Relaxed structures: Ta2Nb2SSe7

Sheets with different numbers of (001) layers were taken from layered Ta2Nb2SSe7, stacked as in the bulk. Indices refer to the conventional cell of the ordered crystal (Cm). Each sheet stands free in vacuum, and its atoms and in-plane lattice relaxed.

A sheet of Ta2Nb2SSe7 (Cm), 1 layer, relaxed in PBE+D3(BJ) (GPAW):
12
Lattice="6.8515 0 0 -3.4257 5.9354 0 0 0 16.3875" pbc="T T F"
Se 1.708 0.999 6.501
Se 5.144 0.999 6.501
Se 0 3.946 6.504
S 3.426 3.948 6.699
Nb 3.426 0 8.181
Ta 1.732 2.98 8.185
Ta 5.119 2.98 8.185
Nb 3.426 5.914 8.187
Se 0 1.983 9.855
Se 3.426 1.98 9.877
Se -1.709 4.942 9.881
Se 1.709 4.942 9.881

A sheet of Ta2Nb2SSe7 (Cm), 2 layers, relaxed in PBE+D3(BJ) (GPAW):
24
Lattice="6.825 0 0 -3.4125 5.9109 0 0 0 22.6831" pbc="T T F"
Se 1.701 0.992 6.482
Se 5.124 0.992 6.482
Se 0 3.929 6.484
S 3.412 3.932 6.677
Ta 1.724 2.965 8.175
Ta 5.101 2.965 8.175
Nb 0 5.909 8.174
Nb 3.412 5.89 8.18
Se 0 1.973 9.85
Se 3.412 1.97 9.868
Se -1.703 4.921 9.872
Se 1.703 4.921 9.872
Se 1.704 2.943 12.809
Se 5.121 2.943 12.809
Se 0 5.881 12.81
S 3.412 5.879 12.987
Nb 0 1.926 14.489
Nb 3.412 1.948 14.49
Ta -1.725 4.917 14.49
Ta 1.725 4.917 14.49
Se 1.709 0.961 16.196
Se 5.116 0.961 16.196
Se 0 3.923 16.169
Se 3.412 3.921 16.191
